Computed properties of Li3AgAl4O8 (R-3m)

Li3AgAl4O8 was derived from CuAlO2 (R-3m) by replacing 25% of the Cu by Ag in an ordered pattern, then replacing Cu by Li.

We optimised the atoms and lattice with plane-wave HSE06 in our DFT code, keeping the symmetry. For comparison we relaxed it with r2SCAN (our DFT code) and the machine-learned potential SevenNet-0.

Computing times, on virtual CPUs of a shared AMD EPYC server
Method | k-points | One run
HSE06 (our DFT code) | 4×4×4 | 45 s on 2 CPUs
r2SCAN (our DFT code) | 6×6×6 | 42 s on 1 CPU
r2SCAN+D4 (our DFT code) | 6×6×6 | 20 s on 1 CPU
DD-RSH-CAM (our DFT code) | 3×3×3 | 52 s on 1 CPU
HSE06+BSE (VASP) | 6×6×6 | not given
SevenNet-0 | n/a | under 1 s on 1 CPU
One run is the wall time to compute the 16-atom cell from scratch, at fixed geometry with those k-points, plus any analysis of its bands, orbitals and charges, which differs between methods. One run of DD-RSH-CAM (our DFT code) leaves out the run for its permittivity. Semilocal runs correct the energies, forces and stresses of HSE06 (our DFT code) for a coarse k-mesh, and a single run's time leaves them out. The time of a method with +BSE in its name includes its semilocal bands and screening, but not the run whose gap it borrows.

A machine-learned potential finds that this structure, once disturbed, distorts and gains at least 48 meV per atom.

The crystal is trigonal (R-3m). Its primitive cell in extended XYZ format, in Å:
16
Lattice="2.8677 4.9671 0 -2.8677 4.9671 0 -2.8677 -1.6557 5.6549" pbc="T T T"
O -2.868 4.967 1.95
O -1.438 2.481 1.823
O -1.429 7.448 1.823
O 0 4.972 1.823
O -2.868 3.306 3.831
O -1.438 0.83 3.831
O -1.429 5.798 3.831
O 0 3.311 3.705
Al -1.434 4.139 2.827
Al 0 1.656 2.827
Al -2.868 1.656 2.827
Al -1.434 -0.828 2.827
Ag 0 0 0
Li -1.434 2.484 0
Li 1.434 2.484 0
Li 0 4.967 0

Property | Method and value
Band gap (eV) | HSE06 gives 5.27, r2SCAN gives 4.24
Formation energy (eV/atom) | HSE06 gives −2.445, r2SCAN gives −2.569, SevenNet-0 gives −2.402
Volume per atom (Å³) | HSE06 gives 10.07, r2SCAN gives 10.11, SevenNet-0 gives 10.39
Harmonic-mean electron mass (m_e) | HSE06 gives 0.691, r2SCAN gives 0.692

In HSE06 the gap is indirect. The hybrid DD-RSH-CAM in our DFT code disagrees on the band gap, giving 6.96 eV. Excitons were added by the Bethe-Salpeter equation (HSE06+BSE, in VASP), on r2SCAN bands moved rigidly to the gap of HSE06. In tests, such excitons' binding energies lay 10 to 90% above those of published calculations. The ions are held still. In a polar crystal their screening weakens the real binding, at times severalfold if it is well under 1 eV. The equation's k-mesh and limited bands can put its refractive index 5% off, or 10% near the absorption edge. HSE06's gap is often 1 to 3 eV too narrow in a wide-gap crystal, and about 1 eV in a thin film, which puts the excitons too low by as much, and an index up to 15% too high. In HSE06+BSE, the lowest direct exciton's binding energy is 1.11 eV, the lowest bright exciton's energy is 4.78 eV and the mean refractive index at 589 nm is 1.88. The binding energy counts from the smallest direct gap, and that exciton is dark or weak.

At 0 K, HSE06 finds it unstable against strain.